Computed properties of Nb2Sn3S6Se4 (P3m1)

This crystal was derived from V2Sn3S6Se4 (P3m1; itself made from SnS2 by substitution) by replacing V by Nb.

Structure relaxed by r2SCAN+rVV10 in the program VASP. Also run on that structure: the hybrid HSE06 (VASP). Relaxed separately: rev-vdW-DF2 (VASP).

Computing times, on virtual CPUs of a shared Intel Xeon server
Method | k-points | One run
r2SCAN+rVV10 (VASP) | 10×10×1 | 4.3 min on 12 CPUs
rev-vdW-DF2 (VASP) | 10×10×1 | 3.2 min on 12 CPUs
HSE06 (VASP) | 10×10×1 | 54 min on 16 CPUs
One run is the wall time to compute the 15-atom cell from scratch, at fixed geometry with those k-points, plus any analysis of its bands, orbitals and charges, which differs between methods. HSE06 (VASP) takes its exact exchange from every second k-point along each axis.

The formation energy's elemental references include the S8 molecule. HSE06 tends to make a metal's bands too wide and its moments too large, so a GGA is often nearer to measurement. The density of states is a broadened average over interpolated bands, and can be 20% or more from the value at the Fermi level itself.

The crystal is trigonal (P3m1). Its primitive cell in fractional coordinates:
a, b, c = 3.613, 3.613, 30.219 Å; α, β, γ = 90°, 90°, 120°
S 0.3333 0.6667 0.2529
S 0.6667 0.3333 0.3483
S 0.6667 0.3333 0.5507
S 0.6667 0.3333 0.749
S 0.3333 0.6667 0.8472
S 0.6667 0.3333 0.948
Nb 0 0 0.2066
Nb 0 0 0.5971
Se 0.3333 0.6667 0.0516
Se 0.6667 0.3333 0.1532
Se 0.3333 0.6667 0.452
Se 0.3333 0.6667 0.6505
Sn 0 0 0.9972
Sn 0 0 0.3976
Sn 0 0 0.7982

Formation energy (eV/atom): r2SCAN+rVV10 gives −0.720, rev-vdW-DF2 gives −0.631
Volume per atom (Å³): r2SCAN+rVV10 gives 22.77, rev-vdW-DF2 gives 22.54
Density of states within 0.4 eV of E_F (states/eV per atom): r2SCAN+rVV10 gives 0.28, HSE06 gives 0.22, rev-vdW-DF2 gives 0.31

It has no band gap in r2SCAN+rVV10, and the states at the Fermi level are mainly Nb d. It has none in HSE06 either.